PtMg2 (Fm-3m)

This crystal was built from PtIn2 (Fm-3m) by replacing In by Ga, then replacing Ga by Mg.

Method
PBE: plane-wave DFT (VASP), gave the structure
MACE-MPA-0: machine-learned potential, relaxed for itself
PBEsol: plane-wave DFT (GPAW), relaxed for itself

Computing times, on virtual CPUs of a shared server
Method | k-points | One run
PBE (VASP) | 10×10×10 | not given
PBEsol (GPAW) | 10×10×10 | 31 s on 2 CPUs
rSCAN (GPAW) | 10×10×10 | 92 s on 2 CPUs
MACE-MPA-0 | n/a | under 1 s on 1 CPU
One run is the wall time to compute the 3-atom cell from scratch, at fixed geometry with those k-points, plus any analysis of its bands, orbitals and charges, which differs between methods.

The density of states is a broadened average over interpolated bands, and can be 20% or more from the value at the Fermi level itself. The Fermi velocity is from interpolated bands, which at times puts it 10 to 20% too low.

Structure
{"space_group": "Fm-3m (No. 225)", "abc_angstrom": [6.278, 6.278, 6.278], "angles": [90, 90, 90], "sites": [["Mg", "8c", 0.25, 0.25, 0.25], ["Pt", "4a", 0, 0, 0]]}

Properties
Property | PBE | MACE-MPA-0 | PBEsol
Formation energy (eV/atom) | −0.627 | −0.630 | −0.548
Volume per atom (Å³) | 20.62 | 20.40 | 20.03
Bulk modulus (GPa) | 70 | 65 | 74
Density of states at E_F (states/eV per atom) | 0.29 | n/a | 0.29
Shear modulus (GPa) | 26 | 23 | 27
Debye temperature from elasticity (K) | 242 | 229 | 245
Highest phonon at Γ (cm⁻¹) | 269 | 250 | 279
Mean Fermi velocity (10⁵ m/s) | 9.7 | n/a | 9.8

It has no band gap in PBE, and the states at the Fermi level are mainly Pt d and Pt p.

Stability
At 0 K, PBE finds no imaginary vibration at the zone centre.